Relaxed structures: TaMoS4

Biaxial strain was applied to a sheet of TaMoS4 in its plane. Positive strain is tensile. Only the atoms relaxed in the strained cells.

A sheet of TaMoS4, -1.6% biaxial strain in its plane, relaxed in PBEsol (GPAW):
6
Lattice="3.1816 0 0 0 5.5187 0 0 0 16.1372" pbc="T T F"
S 1.591 0.955 6.51
S 0 3.665 6.496
Mo 0 1.85 8.07
Ta 1.591 4.6 8.07
S 1.591 0.955 9.631
S 0 3.665 9.645

A sheet of TaMoS4, -0.8% biaxial strain in its plane, relaxed in PBEsol (GPAW):
6
Lattice="3.2074 0 0 0 5.5636 0 0 0 16.1372" pbc="T T F"
S 1.604 0.963 6.522
S 0 3.695 6.504
Mo 0 1.868 8.07
Ta 1.604 4.635 8.07
S 1.604 0.963 9.619
S 0 3.695 9.636

A sheet of TaMoS4, +0.8% biaxial strain in its plane, relaxed in PBEsol (GPAW):
6
Lattice="3.2592 0 0 0 5.6533 0 0 0 16.1372" pbc="T T F"
S 1.63 0.979 6.544
S 0 3.755 6.521
Mo 0 1.902 8.07
Ta 1.63 4.705 8.07
S 1.63 0.979 9.596
S 0 3.755 9.62

A sheet of TaMoS4, +1.6% biaxial strain in its plane, relaxed in PBEsol (GPAW):
6
Lattice="3.285 0 0 0 5.6982 0 0 0 16.1372" pbc="T T F"
S 0 3.784 6.529
S 1.643 0.986 6.554
Mo 0 1.918 8.07
Ta 1.643 4.741 8.07
S 1.643 0.986 9.586
S 0 3.784 9.611
